Relaxed structures: Sc2Ge2O7

Hydrostatic pressure was applied to Sc2Ge2O7. The atoms and the lattice relaxed at each pressure.

Sc2Ge2O7 (C2/m), relaxed in HSE06 (VASP):
{"group": "C2/m", "cell": {"a": 6.558, "b": 8.73, "c": 4.922, "beta": 102.75}, "sites": [["Ge", "4i", 0.236, 0, 0.4026], ["O", "2c", 0, 0, 0.5], ["O", "4i", 0.0875, 0.5, 0.272], ["O", "8j", 0.2372, 0.1658, 0.2033], ["Sc", "4g", 0, 0.3101, 0]]}

Sc2Ge2O7 (C2/m), relaxed in BEEF-vdW (VASP):
{"group": "C2/m", "cell": {"a": 6.658, "b": 8.82, "c": 4.986, "beta": 103.05}, "sites": [["Ge", "4i", 0.2351, 0, 0.4024], ["O", "2c", 0, 0, 0.5], ["O", "4i", 0.0879, 0.5, 0.2702], ["O", "8j", 0.2373, 0.1666, 0.2028], ["Sc", "4g", 0, 0.3102, 0]]}

Sc2Ge2O7 (C2/m), relaxed in LDA (SIESTA):
{"group": "C2/m", "cell": {"a": 6.477, "b": 8.628, "c": 4.899, "beta": 102.06}, "sites": [["Ge", "4i", 0.2438, 0, 0.4039], ["O", "2c", 0, 0, 0.5], ["O", "4i", 0.078, 0.5, 0.2665], ["O", "8j", 0.2404, 0.1713, 0.2053], ["Sc", "4g", 0, 0.307, 0]]}

Sc2Ge2O7 (C2/m), at 3 GPa, relaxed in HSE06 (VASP):
{"group": "C2/m", "cell": {"a": 6.524, "b": 8.654, "c": 4.894, "beta": 102.51}, "sites": [["Ge", "4i", 0.2376, 0, 0.4041], ["O", "2c", 0, 0, 0.5], ["O", "4i", 0.0865, 0.5, 0.2707], ["O", "8j", 0.2385, 0.1671, 0.2055], ["Sc", "4g", 0, 0.309, 0]]}

Sc2Ge2O7 (C2/m), at 3 GPa, relaxed in PBEsol (VASP):
{"group": "C2/m", "cell": {"a": 6.497, "b": 8.63, "c": 4.898, "beta": 102.17}, "sites": [["Ge", "4i", 0.2408, 0, 0.4044], ["O", "2c", 0, 0, 0.5], ["O", "4i", 0.0823, 0.5, 0.2686], ["O", "8j", 0.2396, 0.1697, 0.2063], ["Sc", "4g", 0, 0.3078, 0]]}

Sc2Ge2O7 (C2/m), at 3 GPa, relaxed in r2SCAN (VASP):
{"group": "C2/m", "cell": {"a": 6.543, "b": 8.64, "c": 4.902, "beta": 102.26}, "sites": [["Ge", "4i", 0.2391, 0, 0.406], ["O", "2c", 0, 0, 0.5], ["O", "4i", 0.0858, 0.5, 0.2689], ["O", "8j", 0.2398, 0.1685, 0.2077], ["Sc", "4g", 0, 0.3079, 0]]}

Sc2Ge2O7 (C2/m), at 3 GPa, relaxed in BEEF-vdW (VASP):
{"group": "C2/m", "cell": {"a": 6.619, "b": 8.735, "c": 4.951, "beta": 102.78}, "sites": [["Ge", "4i", 0.2367, 0, 0.404], ["O", "2c", 0, 0, 0.5], ["O", "4i", 0.0869, 0.5, 0.2687], ["O", "8j", 0.2389, 0.1681, 0.2054], ["Sc", "4g", 0, 0.309, 0]]}

Sc2Ge2O7 (C2/m), at 3 GPa, relaxed in LDA (SIESTA):
{"group": "C2/m", "cell": {"a": 6.468, "b": 8.499, "c": 4.866, "beta": 101.56}, "sites": [["Ge", "4i", 0.2455, 0, 0.4079], ["O", "2c", 0, 0, 0.5], ["O", "4i", 0.0781, 0.5, 0.2639], ["O", "8j", 0.243, 0.1738, 0.2103], ["Sc", "4g", 0, 0.3047, 0]]}

Sc2Ge2O7 (C2/m), at 6 GPa, relaxed in HSE06 (VASP):
{"group": "C2/m", "cell": {"a": 6.496, "b": 8.573, "c": 4.867, "beta": 102.22}, "sites": [["Ge", "4i", 0.2391, 0, 0.406], ["O", "2c", 0, 0, 0.5], ["O", "4i", 0.0857, 0.5, 0.2691], ["O", "8j", 0.2399, 0.1686, 0.2082], ["Sc", "4g", 0, 0.3077, 0]]}

Sc2Ge2O7 (C2/m), at 6 GPa, relaxed in PBEsol (VASP):
{"group": "C2/m", "cell": {"a": 6.476, "b": 8.53, "c": 4.868, "beta": 101.8}, "sites": [["Ge", "4i", 0.2425, 0, 0.4071], ["O", "2c", 0, 0, 0.5], ["O", "4i", 0.0818, 0.5, 0.2666], ["O", "8j", 0.2415, 0.1716, 0.21], ["Sc", "4g", 0, 0.3061, 0]]}

Sc2Ge2O7 (C2/m), at 6 GPa, relaxed in r2SCAN (VASP):
{"group": "C2/m", "cell": {"a": 6.517, "b": 8.551, "c": 4.875, "beta": 101.94}, "sites": [["Ge", "4i", 0.2406, 0, 0.4081], ["O", "2c", 0, 0, 0.5], ["O", "4i", 0.0851, 0.5, 0.2672], ["O", "8j", 0.2415, 0.1702, 0.2107], ["Sc", "4g", 0, 0.3065, 0]]}

Sc2Ge2O7 (C2/m), at 6 GPa, relaxed in BEEF-vdW (VASP):
{"group": "C2/m", "cell": {"a": 6.587, "b": 8.647, "c": 4.918, "beta": 102.46}, "sites": [["Ge", "4i", 0.2384, 0, 0.406], ["O", "2c", 0, 0, 0.5], ["O", "4i", 0.0861, 0.5, 0.2671], ["O", "8j", 0.2405, 0.1697, 0.2083], ["Sc", "4g", 0, 0.3076, 0]]}

Sc2Ge2O7 (C2/m), at 6 GPa, relaxed in LDA (SIESTA):
{"group": "C2/m", "cell": {"a": 6.468, "b": 8.345, "c": 4.836, "beta": 100.9}, "sites": [["Ge", "4i", 0.2476, 0, 0.4129], ["O", "2c", 0, 0, 0.5], ["O", "4i", 0.0783, 0.5, 0.2607], ["O", "8j", 0.2461, 0.1767, 0.216], ["Sc", "4g", 0, 0.3016, 0]]}

Sc2Ge2O7 (C2/m), at 9 GPa, relaxed in HSE06 (VASP):
{"group": "C2/m", "cell": {"a": 6.474, "b": 8.486, "c": 4.841, "beta": 101.89}, "sites": [["Ge", "4i", 0.2407, 0, 0.4082], ["O", "2c", 0, 0, 0.5], ["O", "4i", 0.0851, 0.5, 0.2674], ["O", "8j", 0.2416, 0.1702, 0.2111], ["Sc", "4g", 0, 0.3063, 0]]}

Sc2Ge2O7 (C2/m), at 9 GPa, relaxed in PBEsol (VASP):
{"group": "C2/m", "cell": {"a": 6.465, "b": 8.414, "c": 4.84, "beta": 101.33}, "sites": [["Ge", "4i", 0.2442, 0, 0.4105], ["O", "2c", 0, 0, 0.5], ["O", "4i", 0.0815, 0.5, 0.2643], ["O", "8j", 0.2439, 0.1739, 0.2142], ["Sc", "4g", 0, 0.3039, 0]]}

Sc2Ge2O7 (C2/m), at 9 GPa, relaxed in BEEF-vdW (VASP):
{"group": "C2/m", "cell": {"a": 6.561, "b": 8.548, "c": 4.889, "beta": 102.07}, "sites": [["Ge", "4i", 0.2402, 0, 0.4087], ["O", "2c", 0, 0, 0.5], ["O", "4i", 0.0855, 0.5, 0.2651], ["O", "8j", 0.2424, 0.1715, 0.2116], ["Sc", "4g", 0, 0.3058, 0]]}

Sc2Ge2O7 (C2/m), at 9 GPa, relaxed in LDA (SIESTA):
{"group": "C2/m", "cell": {"a": 6.474, "b": 8.178, "c": 4.806, "beta": 100.13}, "sites": [["Ge", "4i", 0.2498, 0, 0.4185], ["O", "2c", 0, 0, 0.5], ["O", "4i", 0.0785, 0.5, 0.2572], ["O", "8j", 0.2492, 0.18, 0.2217], ["Sc", "4g", 0, 0.2978, 0]]}

Sc2Ge2O7 (C2/m), at 12 GPa, relaxed in HSE06 (VASP) (doubtful: two programs disagree under PBEsol):
{"group": "C2/m", "cell": {"a": 6.459, "b": 8.389, "c": 4.816, "beta": 101.48}, "sites": [["Ge", "4i", 0.2423, 0, 0.411], ["O", "2c", 0, 0, 0.5], ["O", "4i", 0.0847, 0.5, 0.2655], ["O", "8j", 0.2435, 0.1721, 0.2145], ["Sc", "4g", 0, 0.3045, 0]]}

Sc2Ge2O7 (C2/m), at 12 GPa, relaxed in PBEsol (VASP) (doubtful: two programs disagree under PBEsol):
{"group": "C2/m", "cell": {"a": 6.461, "b": 8.281, "c": 4.812, "beta": 100.75}, "sites": [["Ge", "4i", 0.2462, 0, 0.4148], ["O", "2c", 0, 0, 0.5], ["O", "4i", 0.0815, 0.5, 0.2615], ["O", "8j", 0.2465, 0.1764, 0.2189], ["Sc", "4g", 0, 0.3011, 0]]}

Sc2Ge2O7 (C2/m), at 12 GPa, relaxed in r2SCAN (VASP) (doubtful: two programs disagree under PBEsol):
{"group": "C2/m", "cell": {"a": 6.489, "b": 8.343, "c": 4.822, "beta": 101.11}, "sites": [["Ge", "4i", 0.2437, 0, 0.4138], ["O", "2c", 0, 0, 0.5], ["O", "4i", 0.0845, 0.5, 0.2631], ["O", "8j", 0.2455, 0.1741, 0.2178], ["Sc", "4g", 0, 0.3026, 0]]}

Sc2Ge2O7 (C2/m), at 12 GPa, relaxed in BEEF-vdW (VASP):
{"group": "C2/m", "cell": {"a": 6.543, "b": 8.44, "c": 4.862, "beta": 101.62}, "sites": [["Ge", "4i", 0.242, 0, 0.4117], ["O", "2c", 0, 0, 0.5], ["O", "4i", 0.0851, 0.5, 0.263], ["O", "8j", 0.2446, 0.1735, 0.2153], ["Sc", "4g", 0, 0.3038, 0]]}

Sc2Ge2O7 (C2/m), at 12 GPa, relaxed in LDA (SIESTA):
{"group": "C2/m", "cell": {"a": 6.482, "b": 8.011, "c": 4.777, "beta": 99.34}, "sites": [["Ge", "4i", 0.248, 0.5, 0.5758], ["O", "2c", 0, 0, 0.5], ["O", "4i", 0.0785, 0.5, 0.2537], ["O", "8j", 0.2479, 0.3167, 0.7731], ["Sc", "4g", 0, 0.2936, 0]]}
